Relaxed structures: MgSn2Sb2

In MgSn2Sb2, every Sb atom was replaced by P, As or Bi. Each began in the structure of MgSn2Sb2, and the atoms and the lattice relaxed within its symmetry.

MgSn2Sb2 (Cmc21), relaxed in vdW-DF3-opt2 (Quantum ESPRESSO):
{"group": "Cmc2_1", "cell": {"a": 4.72, "b": 17.4, "c": 6.954}, "sites": [["Mg", "4a", 0, 0.096, 0.4997], ["Sb", "4a", 0, 0.0726, 0.084], ["Sb", "4a", 0, 0.315, 0.1057], ["Sn", "4a", 0, 0.3074, 0.666], ["Sn", "4a", 0, 0.4738, 0.3]]}

MgSn2Sb2 (Cmc21), relaxed in HSE06 (our DFT code):
{"group": "Cmc2_1", "cell": {"a": 4.728, "b": 17.291, "c": 7.026}, "sites": [["Mg", "4a", 0, 0.0973, 0.0047], ["Sb", "4a", 0, 0.0704, 0.4139], ["Sb", "4a", 0, 0.3156, 0.3974], ["Sn", "4a", 0, 0.3098, 0.8312], ["Sn", "4a", 0, 0.4718, 0.1974]]}

MgSn2Sb2 (Cmc21), relaxed in optB88-vdW (SIESTA):
{"group": "Cmc2_1", "cell": {"a": 4.747, "b": 17.732, "c": 7.234}, "sites": [["Mg", "4a", 0, 0.0941, 0.0069], ["Sb", "4a", 0, 0.0722, 0.411], ["Sb", "4a", 0, 0.3169, 0.4014], ["Sn", "4a", 0, 0.3058, 0.8303], ["Sn", "4a", 0, 0.4699, 0.195]]}

MgSn2P2 (Cmc21), relaxed in vdW-DF3-opt2 (Quantum ESPRESSO):
{"group": "Cmc2_1", "cell": {"a": 4.031, "b": 14.068, "c": 8.646}, "sites": [["Mg", "4a", 0, 0.0966, 0.529], ["P", "4a", 0, 0.0096, 0.7835], ["P", "4a", 0, 0.2968, 0.9541], ["Sn", "4a", 0, 0.3298, 0.3765], ["Sn", "4a", 0, 0.3995, 0.7014]]}

MgSn2P2 (Cmc21), relaxed in r2SCAN (our DFT code):
{"group": "Cmc2_1", "cell": {"a": 3.992, "b": 14.342, "c": 8.77}, "sites": [["Mg", "4a", 0, 0.0929, 0.5285], ["P", "4a", 0, 0.0041, 0.7767], ["P", "4a", 0, 0.3003, 0.9514], ["Sn", "4a", 0, 0.3238, 0.3861], ["Sn", "4a", 0, 0.397, 0.7019]]}

MgSn2P2 (Cmc21), relaxed in HSE06 (our DFT code):
{"group": "Cmc2_1", "cell": {"a": 3.984, "b": 14.285, "c": 8.74}, "sites": [["Mg", "4a", 0, 0.0941, 0.5305], ["P", "4a", 0, 0.0036, 0.7778], ["P", "4a", 0, 0.2993, 0.9499], ["Sn", "4a", 0, 0.3254, 0.3845], ["Sn", "4a", 0, 0.3969, 0.7018]]}

MgSn2P2 (Cmc21), relaxed in optB88-vdW (SIESTA):
{"group": "Cmc2_1", "cell": {"a": 4.1, "b": 14.276, "c": 8.786}, "sites": [["Mg", "4a", 0, 0.0954, 0.5272], ["P", "4a", 0, 0.0107, 0.7824], ["P", "4a", 0, 0.2987, 0.9562], ["Sn", "4a", 0, 0.3295, 0.377], ["Sn", "4a", 0, 0.3998, 0.7018]]}

MgSn2Bi2 (Cmc21), relaxed in vdW-DF3-opt2 (Quantum ESPRESSO):
{"group": "Cmc2_1", "cell": {"a": 4.818, "b": 17.946, "c": 6.8}, "sites": [["Bi", "4a", 0, 0.0867, 0.4396], ["Bi", "4a", 0, 0.3181, 0.3605], ["Mg", "4a", 0, 0.0904, 0.9912], ["Sn", "4a", 0, 0.3008, 0.816], ["Sn", "4a", 0, 0.4924, 0.2373]]}

MgSn2Bi2 (Cmc21), relaxed in r2SCAN (our DFT code) (doubtful: it relaxed to a cell whose proportions differ from the given one's by over 8%):
{"group": "Cmc2_1", "cell": {"a": 4.716, "b": 17.955, "c": 7.191}, "sites": [["Bi", "4a", 0, 0.0819, 0.4264], ["Bi", "4a", 0, 0.3183, 0.3789], ["Mg", "4a", 0, 0.0889, 0.0064], ["Sn", "4a", 0, 0.3041, 0.8055], ["Sn", "4a", 0, 0.4847, 0.2274]]}

MgSn2Bi2 (Cmc21), relaxed in HSE06 (our DFT code):
{"group": "Cmc2_1", "cell": {"a": 4.816, "b": 17.773, "c": 6.93}, "sites": [["Bi", "4a", 0, 0.0833, 0.4366], ["Bi", "4a", 0, 0.3179, 0.3662], ["Mg", "4a", 0, 0.0926, 0.9985], ["Sn", "4a", 0, 0.3041, 0.8094], ["Sn", "4a", 0, 0.4901, 0.2339]]}

MgSn2Bi2 (Cmc21), relaxed in optB88-vdW (SIESTA):
{"group": "Cmc2_1", "cell": {"a": 4.845, "b": 18.23, "c": 7.08}, "sites": [["Bi", "4a", 0, 0.0851, 0.0665], ["Bi", "4a", 0, 0.3189, 0.13], ["Mg", "4a", 0, 0.09, 0.5006], ["Sn", "4a", 0, 0.3009, 0.6872], ["Sn", "4a", 0, 0.4885, 0.2711]]}

MgSn2Bi2 (Cmc21), held on the lattice of MgSn2Sb2, relaxed in PBEsol (our DFT code) (doubtful):
{"group": "Cmc2_1", "cell": {"a": 4.722, "b": 17.177, "c": 6.771}, "sites": [["Bi", "4a", 0, 0.0908, 0.4608], ["Bi", "4a", 0, 0.3196, 0.3436], ["Mg", "4a", 0, 0.0913, 0.0053], ["Sn", "4a", 0, 0.3007, 0.7986], ["Sn", "4a", 0, 0.498, 0.2363]]}

MgSn2Bi2 (Cmc21), held on the lattice of MgSn2Sb2, relaxed in vdW-DF3-opt2 (Quantum ESPRESSO):
{"group": "Cmc2_1", "cell": {"a": 4.72, "b": 17.397, "c": 6.955}, "sites": [["Bi", "4a", 0, 0.0889, 0.4488], ["Bi", "4a", 0, 0.3205, 0.3583], ["Mg", "4a", 0, 0.0896, 0.0072], ["Sn", "4a", 0, 0.3004, 0.8014], ["Sn", "4a", 0, 0.4941, 0.2288]]}

MgSn2Bi2 (Cmc21), held on the lattice of MgSn2Sb2, relaxed in r2SCAN (our DFT code):
{"group": "Cmc2_1", "cell": {"a": 4.677, "b": 17.417, "c": 7.192}, "sites": [["Bi", "4a", 0, 0.0861, 0.4345], ["Bi", "4a", 0, 0.3206, 0.374], ["Mg", "4a", 0, 0.0872, 0.0131], ["Sn", "4a", 0, 0.3018, 0.7984], ["Sn", "4a", 0, 0.4885, 0.2247]]}

MgSn2Bi2 (Cmc21), held on the lattice of MgSn2Sb2, relaxed in HSE06 (our DFT code):
{"group": "Cmc2_1", "cell": {"a": 4.729, "b": 17.287, "c": 7.026}, "sites": [["Bi", "4a", 0, 0.0851, 0.4413], ["Bi", "4a", 0, 0.3188, 0.3661], ["Mg", "4a", 0, 0.0914, 0.0082], ["Sn", "4a", 0, 0.3031, 0.802], ["Sn", "4a", 0, 0.4907, 0.2271]]}

MgSn2Bi2 (Cmc21), held on the lattice of MgSn2Sb2, relaxed in optB88-vdW (SIESTA):
{"group": "Cmc2_1", "cell": {"a": 4.748, "b": 17.737, "c": 7.231}, "sites": [["Bi", "4a", 0, 0.088, 0.0613], ["Bi", "4a", 0, 0.3212, 0.1286], ["Mg", "4a", 0, 0.0876, 0.4893], ["Sn", "4a", 0, 0.2994, 0.6977], ["Sn", "4a", 0, 0.4897, 0.2784]]}
